Relaxed structures: W2Mo3S3Se7

One point defect at a time was put into W2Mo3S3Se7: S-on-Mo antisite (next to 6 Se); W vacancy (next to 3 S and 3 Se); W vacancy (next to 2 S and 4 Se). The perfect cell has 30 atoms. Its lattice was held, and the atoms relaxed.

A neutral S-on-Mo antisite (next to 6 Se) in W2Mo3S3Se7 (Cm), 30-atom cell, relaxed in r2SCAN+D3(BJ):
30
Lattice="0 -6.5228 0.0001 -6.4979 -1.6307 -0.0098 -1.8855 1.6309 -13.9874" pbc="T T T"
Se -6.603 -1.644 -13.457
Se -6.661 -4.871 -13.39
Se -3.419 0.009 -12.961
Se -3.422 -3.21 -12.911
Mo -8.132 -3.259 -12.232
S -8.037 -0.74 -11.724
Se -6.224 -3.266 -10.503
Se -6.17 -6.457 -10.349
Se -2.999 -1.631 -10.052
Se -2.997 -4.827 -9.916
Mo -7.725 -1.619 -9.259
Mo -7.72 -4.847 -9.219
S -5.97 -4.859 -7.596
S -5.976 -1.624 -7.63
Se -2.667 0.011 -7.184
Se -2.666 -3.232 -7.146
W -7.349 -6.51 -6.511
W -7.348 -3.233 -6.488
Se -5.408 -6.503 -4.904
Se -5.406 -3.227 -4.886
S -2.114 -4.876 -4.486
S -2.114 -1.591 -4.467
Mo -6.998 -4.866 -3.802
Mo -6.988 -1.596 -3.769
S -5.267 -4.873 -2.165
S -5.285 -1.584 -2.093
Se -1.989 -3.239 -1.758
Se -1.954 -6.48 -1.705
W -0.164 -1.639 -1.072
W -0.165 -4.817 -1.006

A neutral S-on-Mo antisite (next to 6 Se) in W2Mo3S3Se7 (Cm), 30-atom cell, relaxed in rVV10 (doubtful: it relaxed to a cell whose proportions differ from the given one's by over 8%):
30
Lattice="0 -6.6333 0.0004 -6.536 -1.6583 -0.0149 -1.9074 1.6591 -14.2062" pbc="T T T"
Se -6.625 -1.678 -13.687
Se -6.682 -4.951 -13.608
Se -3.49 -0.005 -13.175
Se -3.455 -3.285 -13.113
Mo -8.191 -3.314 -12.44
S -8.104 -0.771 -11.896
Se -6.251 -3.314 -10.672
Se -6.183 -6.556 -10.502
Se -3.041 -1.652 -10.209
Se -3.052 -4.898 -10.048
Mo -7.771 -4.923 -9.361
Mo -7.777 -1.637 -9.401
S -5.997 -4.935 -7.715
S -6.003 -1.649 -7.75
Se -2.71 -3.281 -7.251
Se -2.711 0.014 -7.291
W -7.394 -6.617 -6.615
W -7.394 -3.284 -6.592
Se -5.415 -6.611 -4.985
Se -5.412 -3.28 -4.966
S -2.139 -4.957 -4.559
S -2.139 -1.616 -4.537
Mo -7.041 -4.948 -3.869
Mo -7.03 -1.622 -3.837
S -5.286 -4.957 -2.206
S -5.306 -1.614 -2.137
Se -2.029 -3.299 -1.791
Se -1.995 -6.592 -1.742
W -0.169 -1.668 -1.097
W -0.167 -4.904 -1.031

A neutral W vacancy (next to 3 S and 3 Se) in W2Mo3S3Se7 (Cm), 30-atom cell, spin-polarized, relaxed in r2SCAN+D3(BJ):
29
Lattice="0 -6.5228 0.0001 -6.4979 -1.6307 -0.0098 -1.8855 1.6309 -13.9874" pbc="T T T"
Se -6.605 -4.909 -13.273
Se -6.607 -1.617 -13.27
Se -3.427 -3.271 -12.888
Se -3.432 0.006 -12.879
Mo -1.658 -1.631 -12.151
Mo -1.672 -4.894 -12.107
Se -6.271 -3.24 -10.458
Se -6.329 -6.522 -10.393
Se -3.149 -1.629 -10.155
Se -3.112 -4.879 -10.011
Mo -1.366 -3.182 -9.345
Mo -1.393 -0.061 -9.322
S -6.127 -4.924 -7.638
S -6.317 -1.432 -7.546
Se -2.806 -2.967 -7.256
Se -2.889 -0.421 -7.254
W -7.242 -3.261 -6.582
Se -5.304 -3.256 -4.913
Se -5.167 -6.511 -4.737
S -1.841 -4.909 -4.596
S -1.92 -1.657 -4.479
Mo -6.81 -4.948 -3.736
Mo -6.845 -1.618 -3.741
S -5.174 -4.882 -1.99
S -5.179 -1.644 -2.017
Se -1.883 -6.523 -1.724
Se -1.872 -3.272 -1.726
W -6.595 -6.53 -0.964
W -6.603 -3.257 -0.954

A neutral W vacancy (next to 3 S and 3 Se) in W2Mo3S3Se7 (Cm), 30-atom cell, spin-polarized, relaxed in rVV10 (doubtful: it relaxed to a cell whose proportions differ from the given one's by over 8%):
29
Lattice="0 -6.6333 0.0004 -6.536 -1.6583 -0.0149 -1.9074 1.6591 -14.2062" pbc="T T T"
Se -6.636 -4.989 -13.49
Se -6.639 -1.644 -13.485
Se -3.479 -3.325 -13.086
Se -3.483 0.008 -13.075
Mo -1.691 -4.974 -12.296
Mo -1.677 -1.659 -12.337
Se -6.349 -6.633 -10.56
Se -6.287 -3.299 -10.627
Se -3.191 -1.662 -10.296
Se -3.152 -4.963 -10.159
Mo -1.371 -3.237 -9.474
Mo -1.4 -0.068 -9.461
S -6.158 -5.013 -7.757
S -6.322 -1.489 -7.686
Se -2.828 -3.071 -7.36
Se -2.91 -0.36 -7.36
W -7.295 -3.319 -6.686
Se -5.319 -3.314 -4.99
Se -5.187 -6.622 -4.834
S -1.863 -4.986 -4.683
S -1.955 -1.672 -4.551
Mo -6.87 -5.021 -3.805
Mo -6.887 -1.638 -3.812
S -5.206 -1.671 -2.053
S -5.205 -4.963 -2.035
Se -1.925 -6.63 -1.757
Se -1.919 -3.325 -1.753
W -6.642 -6.638 -0.989
W -6.65 -3.312 -0.976

A neutral W vacancy (next to 2 S and 4 Se) in W2Mo3S3Se7 (Cm), 30-atom cell, relaxed in r2SCAN+D3(BJ):
29
Lattice="0 -6.5228 0.0001 -6.4979 -1.6307 -0.0098 -1.8855 1.6309 -13.9874" pbc="T T T"
Se -6.531 -1.633 -13.34
Se -6.409 -4.881 -13.187
Se -3.157 -3.285 -13.01
Se -3.253 -0.028 -12.838
Mo -8.008 -6.522 -12.104
Mo -7.969 -3.307 -12.094
Se -6.117 -3.252 -10.386
Se -6.126 -0.009 -10.416
Se -2.948 -4.891 -10.036
Se -2.939 -1.642 -10.038
Mo -7.68 -4.898 -9.288
Mo -7.688 -1.625 -9.277
S -5.969 -4.91 -7.606
S -5.971 -1.614 -7.603
Se -2.666 -3.267 -7.236
Se -2.671 0.004 -7.227
W -0.881 -4.893 -6.488
W -7.359 -3.261 -6.541
Se -5.448 -3.242 -4.863
Se -5.502 -6.521 -4.813
S -2.206 -1.63 -4.597
S -2.184 -4.879 -4.474
Mo -0.601 -3.193 -3.797
Mo -0.624 -0.053 -3.78
S -5.426 -4.938 -2.046
S -5.582 -1.449 -1.971
Se -2.127 -2.952 -1.773
Se -2.185 -0.394 -1.769
W -6.561 -3.262 -1.043

A neutral W vacancy (next to 2 S and 4 Se) in W2Mo3S3Se7 (Cm), 30-atom cell, relaxed in rVV10 (doubtful: it relaxed to a cell whose proportions differ from the given one's by over 8%):
29
Lattice="0 -6.6333 0.0004 -6.536 -1.6583 -0.0149 -1.9074 1.6591 -14.2062" pbc="T T T"
Se -6.566 -1.663 -13.554
Se -6.449 -4.961 -13.414
Se -3.202 -3.339 -13.236
Se -3.316 -0.02 -13.043
Mo -8.065 -6.631 -12.303
Mo -8.041 -3.354 -12.291
Se -6.146 -3.306 -10.561
Se -6.153 -0.009 -10.582
Se -2.996 -4.971 -10.195
Se -2.992 -1.668 -10.192
Mo -7.736 -4.978 -9.437
Mo -7.745 -1.654 -9.424
S -6 -4.991 -7.729
S -6.002 -1.642 -7.725
Se -2.712 -3.321 -7.343
Se -2.717 0.005 -7.332
W -0.89 -4.974 -6.588
W -7.405 -3.316 -6.643
Se -5.509 -6.632 -4.89
Se -5.452 -3.3 -4.943
S -2.228 -1.661 -4.655
S -2.205 -4.963 -4.541
Mo -0.6 -3.249 -3.843
Mo -0.625 -0.056 -3.833
S -5.448 -5.021 -2.081
S -5.577 -1.505 -2.024
Se -2.146 -3.063 -1.796
Se -2.198 -0.319 -1.795
W -6.611 -3.316 -1.068
